Relaxed structures: WMo3Se4Te4

One point defect at a time was put into WMo3Se4Te4: Mo-on-Te antisite (next to 3 Mo); Te interstitial. The perfect cell has 24 atoms. Its lattice was held, and the atoms relaxed.

A neutral Mo-on-Te antisite (next to 3 Mo) in WMo3Se4Te4 (Imm2), 24-atom cell, spin-polarized, relaxed in rVV10:
24
Lattice="-5.9997 -3.4743 0 5.9997 -3.4743 0 -2.9998 1.7372 13.8284" pbc="T T T"
Se 1.054 -5.203 1.627
Se 1.052 -1.741 1.629
Te -1.953 -3.468 1.816
Te 4.044 -3.476 1.807
Te -4.07 -3.481 5.061
Te 1.933 -3.475 5.075
Se -1.042 -5.22 5.215
Se -1.028 -1.746 5.367
Mo -2 -3.576 7.002
Mo 0.964 -1.735 7
Mo -1.986 0.082 6.991
Mo -5.206 -1.741 7.059
Se -4.025 -3.475 8.611
Se 1.989 -3.462 8.607
Mo -1.047 -5.202 8.652
Te -1.038 -1.738 8.894
Te -4.98 -1.735 11.917
Te 1.054 -1.734 11.931
Se -1.946 -3.485 12.11
Se -1.943 0.016 12.105
Mo -3.906 -3.469 13.781
W -7.009 -1.737 13.795
W -1.007 -1.733 13.772
Mo -3.902 -0.001 13.774

A neutral Te interstitial in WMo3Se4Te4 (Imm2), 24-atom cell, relaxed in rVV10:
25
Lattice="-5.9997 -3.4743 0 5.9997 -3.4743 0 -2.9998 1.7372 13.8284" pbc="T T T"
W -3.054 -3.531 0.299
W 2.951 -3.416 0.302
Mo 0.048 -1.733 0.287
Mo -0.003 -5.213 0.408
Se 2.038 -5.208 1.953
Se 1.995 -1.738 1.957
Te 4.943 -3.501 2.149
Te -1.055 -3.444 2.133
Te -4.943 -3.474 4.755
Te 1.025 -3.478 4.766
Se -2.005 -5.175 4.979
Se -2.007 -1.777 4.993
Mo 3.099 -3.473 6.544
Mo -0.049 -5.276 6.583
Mo -0.047 -1.675 6.584
Mo -2.992 -3.478 6.674
Se 1.052 -3.476 7.946
Se -5.019 -3.476 8.274
Te -2.014 -5.253 8.546
Te -2.016 -1.698 8.545
Te 0.108 -3.474 10.325
Te -3.982 -1.783 12.293
Te 2.019 -1.689 12.291
Se -1.002 0 12.405
Se -1.061 -3.472 12.664
